Orthorhombic Pd12Sn3Sb from first principles

This crystal was built from Ag3Sn (Pmmn) by replacing 25% of the Sn by Sb in an ordered pattern, then replacing Ag by Pd.

We optimised the atoms and lattice with plane-wave PBEsol in VASP, keeping the symmetry. For comparison we relaxed it with the machine-learned potential PET-MAD-S 1.6.

Computing times, on virtual CPUs of a shared Intel Xeon server
Method | k-points | One run
PBEsol (VASP) | 5×5×5 | 4.3 min on 2 CPUs
r2SCAN (VASP) | 5×5×5 | 6 min on 6 CPUs
PET-MAD-S 1.6 | n/a | under 1 s on 1 CPU
One run is the wall time to compute the 16-atom cell from scratch, at fixed geometry with those k-points, plus any analysis of its bands, orbitals and charges, which differs between methods.

The density of states is a broadened average over interpolated bands, and can be 20% or more from the value at the Fermi level itself.

data_Pd12Sn3Sb
_symmetry_space_group_name_H-M 'Fmm2'
_symmetry_Int_Tables_number 42
_cell_length_a 9.189
_cell_length_b 11.409
_cell_length_c 9.591
_cell_angle_alpha 90
_cell_angle_beta 90
_cell_angle_gamma 90
loop_
_atom_site_label
_atom_site_fract_x
_atom_site_fract_y
_atom_site_fract_z
Pd1 0 0.2534 0.1583
Pd2 0.2511 0 0.3419
Pd3 0 0.375 0.4102
Pd4 0 0.1242 0.4073
Pd5 0.2484 0.1249 0.0914
Sb1 0 0 0.156
Sn1 0 0 0.657
Sn2 0.25 0.25 0.343

Property | Method and value
Formation energy (eV/atom) | PBEsol gives −0.491, PET-MAD-S 1.6 gives −0.466
Volume per atom (Å³) | PBEsol gives 15.71, PET-MAD-S 1.6 gives 16.13
Density of states within 0.4 eV of E_F (states/eV per atom) | PBEsol gives 0.44

It has no band gap in PBEsol, and the states at the Fermi level are mainly Pd d.

At 0 K, PET-MAD-S 1.6 finds almost no stiffness against one strain.